Relaxed structures: HfTiO4

Hydrostatic pressure was applied to HfTiO4. The atoms and the lattice relaxed at each pressure.

HfTiO4 (Pmn21), at 2 GPa, relaxed in PBE (VASP):
{"group": "Pmn2_1", "cell": {"a": 3.111, "b": 9.452, "c": 4.719}, "sites": [["Hf", "2a", 0, 0.6325, 0.497], ["O", "2a", 0, 0.2664, 0.7937], ["O", "2a", 0, 0.4694, 0.1996], ["O", "2a", 0, 0.7881, 0.8169], ["O", "2a", 0, 0.9765, 0.1965], ["Ti", "2a", 0, 0.1174, 0.4964]]}

HfTiO4 (Pmn21), at 4 GPa, relaxed in PBE (VASP):
{"group": "Pmn2_1", "cell": {"a": 3.105, "b": 9.42, "c": 4.702}, "sites": [["Hf", "2a", 0, 0.6327, 0.4973], ["O", "2a", 0, 0.2662, 0.7931], ["O", "2a", 0, 0.4693, 0.2001], ["O", "2a", 0, 0.7881, 0.8166], ["O", "2a", 0, 0.9765, 0.1962], ["Ti", "2a", 0, 0.1174, 0.4967]]}

HfTiO4 (Pmn21), at 6 GPa, relaxed in PBE (VASP):
{"group": "Pmn2_1", "cell": {"a": 3.099, "b": 9.389, "c": 4.686}, "sites": [["Hf", "2a", 0, 0.6328, 0.4975], ["O", "2a", 0, 0.2661, 0.7926], ["O", "2a", 0, 0.4693, 0.2006], ["O", "2a", 0, 0.7881, 0.8163], ["O", "2a", 0, 0.9766, 0.1961], ["Ti", "2a", 0, 0.1173, 0.4969]]}
